Relaxed structures: InSc3Al2N6

In InSc3Al2N6, one Sc atom in 9 (site 2 of 3) was replaced by Fe, Hg or Pb. All runs used one cell of 36 atoms, in which the atoms and the lattice relaxed.

Fe substituting for Sc (site 2 of 3) in InSc3Al2N6 (P3m1), 1 in 9, spin-polarized, relaxed in PBE (VASP):
{"group": "P31m", "cell": {"a": 5.892, "c": 15.938}, "sites": [["Al", "3c", 0, 0.3245, 0.6559], ["Al", "3c", 0, 0.3331, 0.3419], ["Fe", "1a", 0, 0, 0.4977], ["In", "3c", 0, 0.3357, 0.0008], ["N", "1a", 0, 0, 0.0491], ["N", "1a", 0, 0, 0.3719], ["N", "1a", 0, 0, 0.6922], ["N", "2b", "1/3", "2/3", 0.0522], ["N", "2b", "1/3", "2/3", 0.371], ["N", "2b", "1/3", "2/3", 0.6837], ["N", "3c", 0, 0.3144, 0.5376], ["N", "3c", 0, 0.3312, 0.2238], ["N", "3c", 0, 0.3372, 0.8614], ["Sc", "1a", 0, 0, 0.1835], ["Sc", "1a", 0, 0, 0.8254], ["Sc", "2b", "1/3", "2/3", 0.1866], ["Sc", "2b", "1/3", "2/3", 0.505], ["Sc", "2b", "1/3", "2/3", 0.8197]]}

Hg substituting for Sc (site 2 of 3) in InSc3Al2N6 (P3m1), 1 in 9, spin-polarized, relaxed in PBE (VASP):
{"group": "P31m", "cell": {"a": 5.895, "c": 16.356}, "sites": [["Al", "3c", 0, 0.6625, 0.6661], ["Al", "3c", 0, 0.6673, 0.3379], ["Hg", "1a", 0, 0, 0.5046], ["In", "3c", 0, 0.668, 0.0001], ["N", "1a", 0, 0, 0.3063], ["N", "1a", 0, 0, 0.6462], ["N", "1a", 0, 0, 0.9483], ["N", "2b", "1/3", "2/3", 0.3048], ["N", "2b", "1/3", "2/3", 0.6338], ["N", "2b", "1/3", "2/3", 0.9507], ["N", "3c", 0, 0.6447, 0.452], ["N", "3c", 0, 0.6637, 0.7815], ["N", "3c", 0, 0.6675, 0.1347], ["Sc", "1a", 0, 0, 0.1754], ["Sc", "1a", 0, 0, 0.8168], ["Sc", "2b", "1/3", "2/3", 0.1747], ["Sc", "2b", "1/3", "2/3", 0.4989], ["Sc", "2b", "1/3", "2/3", 0.82]]}

Pb substituting for Sc (site 2 of 3) in InSc3Al2N6 (P3m1), 1 in 9, spin-polarized, relaxed in PBE (VASP):
{"group": "P31m", "cell": {"a": 5.917, "c": 16.375}, "sites": [["Al", "3c", 0, 0.6596, 0.6685], ["Al", "3c", 0, 0.6627, 0.3353], ["In", "3c", 0, 0.6702, 0.0001], ["N", "1a", 0, 0, 0.3075], ["N", "1a", 0, 0, 0.6496], ["N", "1a", 0, 0, 0.947], ["N", "2b", "1/3", "2/3", 0.3031], ["N", "2b", "1/3", "2/3", 0.6325], ["N", "2b", "1/3", "2/3", 0.9528], ["N", "3c", 0, 0.6414, 0.4505], ["N", "3c", 0, 0.6602, 0.7831], ["N", "3c", 0, 0.6691, 0.135], ["Pb", "1a", 0, 0, 0.502], ["Sc", "1a", 0, 0, 0.1759], ["Sc", "1a", 0, 0, 0.8157], ["Sc", "2b", "1/3", "2/3", 0.1728], ["Sc", "2b", "1/3", "2/3", 0.4979], ["Sc", "2b", "1/3", "2/3", 0.8234]]}
